Magnetic moments of Sr4VNbO8 (Cmmm)

The starting structure is that of Sr4CoNbO8 (Cmmm), with Co replaced by V.

VASP relaxed the atoms and the lattice in PBE+U, with PBE PAW potentials (O, V_pv, Sr_sv, Nb_pv), a 520 eV cutoff, Gaussian smearing of 0.05 eV, U = 3.25 eV on V d and 4×3×3 k-points along the computed cell's own vectors. r2SCAN was run once at that geometry, with no U, from the same starting spins. The spins are collinear and spin–orbit coupling is left out, so no moment has an orbital part. An atom's moment is the part within a sphere round it, so the atoms' moments needn't add up to the cell's. In a test, such moments on V to Ni lay typically 0.2 to 0.4 μB from measured ordered moments. In a test, a search of spin orders like the one below ended with antiparallel spins for three in four known antiferromagnets, and with parallel ones for seven in eight ferromagnets.

Computing times, on virtual CPUs of a shared server
Method | k-points | Work | Runs | Total CPU time
PBE+U (VASP) | 4×3×3 | 1 cell of 28 atoms, relaxed | 8 | 7.8 h
r2SCAN (VASP) | 4×3×3 | 1 cell of 28 atoms, fixed geometry | 1 | 1.7 h
A total includes any relaxation, mostly from another method's geometry, and further runs for band edges, spin states, other properties or references, whose cells and meshes can differ.

The PBE+U formation energy is against the pure elements, each relaxed by the same method but with no U on V. It includes the fitted corrections of Wang et al. (2021) that the Materials Project uses: −0.687 eV for each O and −1.700 eV for each V. In a test on known compounds, such values lay typically 0.05 eV per atom from measured enthalpies, and over 0.18 in one case of ten. It doesn't show whether the crystal is stable against other compounds.

The crystal is orthorhombic (Cmmm). Its 28-atom cell in extended XYZ format, in Å:
28
Lattice="-2.846 6.3561 0 -5.6921 0 -5.6521 -5.6921 0 5.6521" pbc="T T T"
O -11.384 2.047 0
O -8.538 2.056 2.826
O -5.692 4.3 -2.826
O -8.538 4.309 0
O -7.126 0 4.227
O -4.258 0 -4.227
O -4.258 0 -1.425
O -7.126 0 1.425
O -5.692 2.047 0
O -8.538 2.056 -2.826
O -5.692 4.3 2.826
O -2.846 4.309 0
O -7.126 0 -1.425
O -4.258 0 1.425
O -4.258 0 4.227
O -7.126 0 -4.227
V 0 0 0
V -5.692 0 0
Sr -11.384 4.478 0
Sr -8.538 4.528 2.826
Sr -5.692 1.828 -2.826
Sr -8.538 1.878 0
Sr -5.692 4.478 0
Sr -8.538 4.528 -2.826
Sr -5.692 1.828 2.826
Sr -2.846 1.878 0
Nb -2.846 0 -2.826
Nb -2.846 0 2.826

Spin moments in μB, in the same order of atoms:
PBE+U: −0.01 0.00 0.00 0.01 −0.01 −0.01 0.01 0.01 0.01 0.00 0.00 −0.01 0.01 0.01 −0.01 −0.01 1.79 −1.79 0.00 0.00 0.00 0.00 0.00 0.00 0.00 0.00 0.00 0.00
r2SCAN: −0.01 0.00 0.00 0.01 −0.01 −0.01 0.01 0.01 0.01 0.00 0.00 −0.01 0.01 0.01 −0.01 −0.01 1.69 −1.69 0.00 0.00 0.00 0.00 0.00 0.00 0.00 0.00 0.00 0.00

Property | Method and value
Net spin moment of the 28-atom cell | PBE+U gives 0.00 μB, r2SCAN gives 0.00 μB
Formation energy | PBE+U gives −3.149 eV/atom
Volume | PBE+U gives 14.61 Å³ per atom

In PBE+U the state given has antiparallel spins that cancel, and a gap at the computed k-points. Its spins started with sizes of 3 μB on V. The cell was doubled to hold this order. The crystal was first relaxed from a start with parallel spins, and two other patterns of signs were then tried at that geometry. The lower lay 26 meV per atom of V below the first state, so it was relaxed in its turn and is the one given. The first had parallel spins, with a net moment of 4.00 μB for this cell. An order that wasn't tried may lie lower. The relaxation kept the symmetry of the atoms and their starting spins. Any distortions of under 0.02 Å were then averaged out.